Cubic TiFeSi2 from first principles

TiFeSi2 was derived from MnFeSi2 (Fm-3m) by replacing Mn by Ti.

How was it computed?
VASP relaxed the cell in PBEsol, with PBE PAW potentials (Si, Ti_sv, Fe), a 500 eV cutoff, Gaussian smearing of 0.1 eV. A copy was also relaxed with the machine-learned potential PET-OMat-S and r2SCAN (GPAW).

Computing times, on virtual CPUs of a shared Intel Xeon server
Method | k-points | One run
PBEsol (VASP) | 12×12×12 | not given
r2SCAN (GPAW) | 12×12×12 | 2.7 min on 8 CPUs
OFR2 (VASP) | 12×12×12 | not given
RPA@PBEsol (VASP) | n/a | not given
PET-OMat-S | n/a | under 1 s on 1 CPU
PBEsol+DMFT (w2dynamics) | 18×18×18 | not given
One run is the wall time to compute the 4-atom cell from scratch, at fixed geometry with those k-points, plus any analysis of its bands, orbitals and charges, which differs between methods. The RPA's time for a cell covers about twenty starts of its program, on the primitive cell and several k-meshes, which count as one run. DMFT's k-points and times are for primitive cells, which can have fewer atoms, and one run covers its bands and all the iterations of its loop.

A machine-learned potential finds that this structure, once disturbed, distorts and gains at least 300 meV per atom. PBEsol: This metal's phonons change too much with the k-mesh or smearing to give. The Fermi velocity is from interpolated bands, which at times puts it 10 to 20% too low. The density of states is a broadened average over interpolated bands, and can be 20% or more from the value at the Fermi level itself. Bulk TiFeSi2 was computed with parallel spins. At its relaxed geometry under PBEsol, one antiparallel start ends about 65 meV per magnetic atom higher, and no other order was tried.

What does the calculation predict?
Property | PBEsol | PET-OMat-S | r2SCAN
Formation energy (eV/atom) | −0.322 | −0.204 | −0.094
Spin moment per atom (μB) | 0.49 | n/a | 0.64
Volume per atom (Å³) | 12.46 | 12.85 | 12.77
Density of states at E_F (states/eV per atom) | 0.97 | n/a | 0.62
Mean Fermi velocity (10⁵ m/s) | 2.5 | n/a | 3.8

It has no band gap in PBEsol, and the states at the Fermi level are mainly Ti d and Fe d. The hybrid HSE06 in the program VASP has no result, as it failed a test of convergence. Dynamical mean-field theory (PBEsol+DMFT in w2dynamics; U = 6.6 eV and J = 0.82 eV on Fe d; U = 3.7 eV and J = 0.57 eV on Ti d) describes the paramagnet at 600 K. Such results depend on U and J. The paramagnet is a metal whose quasiparticles are damped, so its mass enhancement is rough. It has a mass enhancement of 1.7 and no large unscreened d moment.

What is known of its stability?
At 0 K, PBEsol finds it unstable against strain. The RPA's numerical error is about 5 meV per atom in a crystal with a clear gap and 15 in one without (40 in a magnetic metal), or at times three times that, so it doesn't resolve smaller differences. Its formation energies count from magnetic elements whose own energies can be 0.1 to 0.2 eV per atom off. In RPA@PBEsol (VASP), at the PBEsol geometry and so with some strain energy, this crystal's formation energy from the elements is −0.102 eV/atom.

Where are the atoms?
data_TiFeSi2
_symmetry_space_group_name_H-M 'Fm-3m'
_symmetry_Int_Tables_number 225
_cell_length_a 5.842
_cell_length_b 5.842
_cell_length_c 5.842
_cell_angle_alpha 90
_cell_angle_beta 90
_cell_angle_gamma 90
loop_
_atom_site_label
_atom_site_fract_x
_atom_site_fract_y
_atom_site_fract_z
Si1 0.25 0.25 0.25
Ti1 0 0 0
Fe1 0 0 0.5